Co6BSnPb (P4/nmm)

This crystal was derived from Co6BSn2 (Fm-3m) by replacing 50% of the Sn by Pb in an ordered pattern, then rearranging the Pb and Sn atoms into a pattern of space group P4/nmm.

Structure relaxed by PBEsol in the program GPAW. Also run on that structure: mTASK (VASP). Relaxed separately: the machine-learned potential SevenNet-l3i5.

Computing times, on virtual CPUs of a shared Intel Xeon server
Method | k-points | One run
PBEsol (GPAW) | 6×6×4 | 7.5 min on 8 CPUs
mTASK (VASP) | 6×6×4 | not given
r2SCAN (VASP) | 6×6×4 | not given
SevenNet-l3i5 | n/a | 1.3 s on 1 CPU
PBEsol+DMFT (w2dynamics) | 6×6×6 | not given
One run is the wall time to compute the 18-atom cell from scratch, at fixed geometry with those k-points, plus any analysis of its bands, orbitals and charges, which differs between methods. DMFT's k-points and times are for primitive cells, which can have fewer atoms, and one run covers its bands and all the iterations of its loop.

mTASK is a more strongly nonlocal form of the meta-GGA TASK, made for the gaps of low-dimensional materials. The spins were started parallel, and another order may lie lower.

The crystal is tetragonal (P4/nmm). Its primitive cell in extended XYZ format, in Å:
18
Lattice="0 -3.758 -3.758 0 -3.758 3.758 -7.5221 0 0" pbc="T T T"
B -7.518 0 0
B -3.765 -3.758 0
Co -5.556 0 0
Co -1.818 -3.758 0
Co -1.943 0 0
Co -5.727 -3.758 0
Co -3.715 -1.805 0
Co -0.046 -5.563 0
Co -3.715 -5.711 0
Co -0.046 -1.953 0
Co -3.715 -3.758 1.953
Co -0.046 -3.758 -1.805
Co -3.715 -3.758 -1.953
Co -0.046 -3.758 1.805
Pb -5.642 -1.879 -1.879
Pb -5.642 -1.879 1.879
Sn -1.881 -1.879 1.879
Sn -1.881 -1.879 -1.879

Property | Method and value
Formation energy (eV/atom) | PBEsol gives 0.028, SevenNet-l3i5 gives −0.043
Spin moment per atom (μB) | PBEsol gives 0.24, mTASK gives 1.02
Volume per atom (Å³) | PBEsol gives 11.80, SevenNet-l3i5 gives 12.37
Bulk modulus (GPa) | SevenNet-l3i5 gives 148

It has no band gap in PBEsol, and the states at the Fermi level are mainly Co d. Dynamical mean-field theory (PBEsol+DMFT in w2dynamics; U = 7.3 eV and J = 0.88 eV on Co d) describes the paramagnet at 600 K. Such results depend on U and J. The paramagnet is a Fermi liquid. It has a mass enhancement of 1.7 and no large unscreened d moment.

At 0 K, SevenNet-l3i5 finds no imaginary vibration in a supercell of 72 atoms. In PBEsol it is unstable against its elements.